Relaxed structures: SrYPt2Ga2

In SrYPt2Ga2, every Y atom was replaced by Ca, La or Lu. Each began in the structure of SrYPt2Ga2, and the atoms and the lattice relaxed within its symmetry.

SrYPt2Ga2 (P-3m1), relaxed in PBEsol (our DFT code):
{"group": "P-3m1", "cell": {"a": 4.397, "c": 7.667}, "sites": [["Ga", "2d", "1/3", "2/3", 0.7156], ["Pt", "2d", "1/3", "2/3", 0.2935], ["Sr", "1a", 0, 0, 0], ["Y", "1b", 0, 0, 0.5]]}

SrYPt2Ga2 (P-3m1), relaxed in SOGGA (VASP):
{"group": "P-3m1", "cell": {"a": 4.396, "c": 7.595}, "sites": [["Ga", "2d", "1/3", "2/3", 0.7133], ["Pt", "2d", "1/3", "2/3", 0.2953], ["Sr", "1a", 0, 0, 0], ["Y", "1b", 0, 0, 0.5]]}

SrYPt2Ga2 (P-3m1), relaxed in AM05 (VASP):
{"group": "P-3m1", "cell": {"a": 4.402, "c": 7.661}, "sites": [["Ga", "2d", "1/3", "2/3", 0.7134], ["Pt", "2d", "1/3", "2/3", 0.2952], ["Sr", "1a", 0, 0, 0], ["Y", "1b", 0, 0, 0.5]]}

SrYPt2Ga2 (P-3m1), relaxed in r2SCAN+SOC (our DFT code):
{"group": "P-3m1", "cell": {"a": 4.393, "c": 7.876}, "sites": [["Ga", "2d", "1/3", "2/3", 0.7179], ["Pt", "2d", "1/3", "2/3", 0.2915], ["Sr", "1a", 0, 0, 0], ["Y", "1b", 0, 0, 0.5]]}

SrYPt2Ga2 (P-3m1), relaxed in HSE06 (our DFT code):
{"group": "P-3m1", "cell": {"a": 4.45, "c": 7.709}, "sites": [["Ga", "2d", "1/3", "2/3", 0.7139], ["Pt", "2d", "1/3", "2/3", 0.2958], ["Sr", "1a", 0, 0, 0], ["Y", "1b", 0, 0, 0.5]]}

SrCaPt2Ga2 (P-3m1), relaxed in PBEsol (our DFT code):
{"group": "P-3m1", "cell": {"a": 4.351, "c": 7.925}, "sites": [["Ca", "1b", 0, 0, 0.5], ["Ga", "2d", "1/3", "2/3", 0.7238], ["Pt", "2d", "1/3", "2/3", 0.2761], ["Sr", "1a", 0, 0, 0]]}

SrCaPt2Ga2 (P-3m1), relaxed in SOGGA (VASP):
{"group": "P-3m1", "cell": {"a": 4.353, "c": 7.822}, "sites": [["Ca", "1b", 0, 0, 0.5], ["Ga", "2d", "1/3", "2/3", 0.7208], ["Pt", "2d", "1/3", "2/3", 0.2787], ["Sr", "1a", 0, 0, 0]]}

SrCaPt2Ga2 (P-3m1), relaxed in AM05 (VASP):
{"group": "P-3m1", "cell": {"a": 4.355, "c": 7.941}, "sites": [["Ca", "1b", 0, 0, 0.5], ["Ga", "2d", "1/3", "2/3", 0.7224], ["Pt", "2d", "1/3", "2/3", 0.2773], ["Sr", "1a", 0, 0, 0]]}

SrCaPt2Ga2 (P-3m1), relaxed in r2SCAN+SOC (our DFT code):
{"group": "P-3m1", "cell": {"a": 4.345, "c": 8.177}, "sites": [["Ca", "1b", 0, 0, 0.5], ["Ga", "2d", "1/3", "2/3", 0.7265], ["Pt", "2d", "1/3", "2/3", 0.2737], ["Sr", "1a", 0, 0, 0]]}

SrCaPt2Ga2 (P-3m1), relaxed in HSE06 (our DFT code):
{"group": "P-3m1", "cell": {"a": 4.387, "c": 8.095}, "sites": [["Ca", "1b", 0, 0, 0.5], ["Ga", "2d", "1/3", "2/3", 0.7242], ["Pt", "2d", "1/3", "2/3", 0.2762], ["Sr", "1a", 0, 0, 0]]}

SrLaPt2Ga2 (P-3m1), relaxed in PBEsol (our DFT code):
{"group": "P-3m1", "cell": {"a": 4.377, "c": 8.226}, "sites": [["Ga", "2d", "1/3", "2/3", 0.7426], ["La", "1b", 0, 0, 0.5], ["Pt", "2d", "1/3", "2/3", 0.2721], ["Sr", "1a", 0, 0, 0]]}

SrLaPt2Ga2 (P-3m1), relaxed in SOGGA (VASP):
{"group": "P-3m1", "cell": {"a": 4.372, "c": 8.146}, "sites": [["Ga", "2d", "1/3", "2/3", 0.7412], ["La", "1b", 0, 0, 0.5], ["Pt", "2d", "1/3", "2/3", 0.2735], ["Sr", "1a", 0, 0, 0]]}

SrLaPt2Ga2 (P-3m1), relaxed in AM05 (VASP):
{"group": "P-3m1", "cell": {"a": 4.379, "c": 8.237}, "sites": [["Ga", "2d", "1/3", "2/3", 0.741], ["La", "1b", 0, 0, 0.5], ["Pt", "2d", "1/3", "2/3", 0.2734], ["Sr", "1a", 0, 0, 0]]}

SrLaPt2Ga2 (P-3m1), relaxed in r2SCAN+SOC (our DFT code):
{"group": "P-3m1", "cell": {"a": 4.38, "c": 8.47}, "sites": [["Ga", "2d", "1/3", "2/3", 0.7441], ["La", "1b", 0, 0, 0.5], ["Pt", "2d", "1/3", "2/3", 0.2704], ["Sr", "1a", 0, 0, 0]]}

SrLaPt2Ga2 (P-3m1), relaxed in HSE06 (our DFT code):
{"group": "P-3m1", "cell": {"a": 4.437, "c": 8.267}, "sites": [["Ga", "2d", "1/3", "2/3", 0.7407], ["La", "1b", 0, 0, 0.5], ["Pt", "2d", "1/3", "2/3", 0.273], ["Sr", "1a", 0, 0, 0]]}

SrLuPt2Ga2 (P-3m1), relaxed in PBEsol (our DFT code):
{"group": "P-3m1", "cell": {"a": 4.4, "c": 7.48}, "sites": [["Ga", "2d", "1/3", "2/3", 0.7063], ["Lu", "1b", 0, 0, 0.5], ["Pt", "2d", "1/3", "2/3", 0.3029], ["Sr", "1a", 0, 0, 0]]}

SrLuPt2Ga2 (P-3m1), relaxed in SOGGA (VASP):
{"group": "P-3m1", "cell": {"a": 4.399, "c": 7.419}, "sites": [["Ga", "2d", "1/3", "2/3", 0.7048], ["Lu", "1b", 0, 0, 0.5], ["Pt", "2d", "1/3", "2/3", 0.3039], ["Sr", "1a", 0, 0, 0]]}

SrLuPt2Ga2 (P-3m1), relaxed in AM05 (VASP):
{"group": "P-3m1", "cell": {"a": 4.405, "c": 7.479}, "sites": [["Ga", "2d", "1/3", "2/3", 0.7044], ["Lu", "1b", 0, 0, 0.5], ["Pt", "2d", "1/3", "2/3", 0.304], ["Sr", "1a", 0, 0, 0]]}

SrLuPt2Ga2 (P-3m1), relaxed in r2SCAN+SOC (our DFT code):
{"group": "P-3m1", "cell": {"a": 4.397, "c": 7.649}, "sites": [["Ga", "2d", "1/3", "2/3", 0.7065], ["Lu", "1b", 0, 0, 0.5], ["Pt", "2d", "1/3", "2/3", 0.3023], ["Sr", "1a", 0, 0, 0]]}

SrLuPt2Ga2 (P-3m1), relaxed in HSE06 (our DFT code):
{"group": "P-3m1", "cell": {"a": 4.445, "c": 7.581}, "sites": [["Ga", "2d", "1/3", "2/3", 0.7066], ["Lu", "1b", 0, 0, 0.5], ["Pt", "2d", "1/3", "2/3", 0.3027], ["Sr", "1a", 0, 0, 0]]}

SrCaPt2Ga2 (P-3m1), held on the lattice of SrYPt2Ga2, relaxed in r2SCAN (our DFT code):
{"group": "P-3m1", "cell": {"a": 4.4, "c": 7.876}, "sites": [["Ca", "1b", 0, 0, 0.5], ["Ga", "2d", "1/3", "2/3", 0.7224], ["Pt", "2d", "1/3", "2/3", 0.2774], ["Sr", "1a", 0, 0, 0]]}

SrCaPt2Ga2 (P-3m1), held on the lattice of SrYPt2Ga2, relaxed in PBEsol (our DFT code):
{"group": "P-3m1", "cell": {"a": 4.397, "c": 7.667}, "sites": [["Ca", "1b", 0, 0, 0.5], ["Ga", "2d", "1/3", "2/3", 0.7181], ["Pt", "2d", "1/3", "2/3", 0.2808], ["Sr", "1a", 0, 0, 0]]}

SrCaPt2Ga2 (P-3m1), held on the lattice of SrYPt2Ga2, relaxed in SOGGA (VASP):
{"group": "P-3m1", "cell": {"a": 4.396, "c": 7.595}, "sites": [["Ca", "1b", 0, 0, 0.5], ["Ga", "2d", "1/3", "2/3", 0.7152], ["Pt", "2d", "1/3", "2/3", 0.2833], ["Sr", "1a", 0, 0, 0]]}

SrCaPt2Ga2 (P-3m1), held on the lattice of SrYPt2Ga2, relaxed in AM05 (VASP):
{"group": "P-3m1", "cell": {"a": 4.402, "c": 7.661}, "sites": [["Ca", "1b", 0, 0, 0.5], ["Ga", "2d", "1/3", "2/3", 0.716], ["Pt", "2d", "1/3", "2/3", 0.2825], ["Sr", "1a", 0, 0, 0]]}

SrCaPt2Ga2 (P-3m1), held on the lattice of SrYPt2Ga2, relaxed in r2SCAN+SOC (our DFT code):
{"group": "P-3m1", "cell": {"a": 4.393, "c": 7.876}, "sites": [["Ca", "1b", 0, 0, 0.5], ["Ga", "2d", "1/3", "2/3", 0.7216], ["Pt", "2d", "1/3", "2/3", 0.2776], ["Sr", "1a", 0, 0, 0]]}

SrCaPt2Ga2 (P-3m1), held on the lattice of SrYPt2Ga2, relaxed in HSE06 (our DFT code):
{"group": "P-3m1", "cell": {"a": 4.45, "c": 7.71}, "sites": [["Ca", "1b", 0, 0, 0.5], ["Ga", "2d", "1/3", "2/3", 0.7187], ["Pt", "2d", "1/3", "2/3", 0.2797], ["Sr", "1a", 0, 0, 0]]}
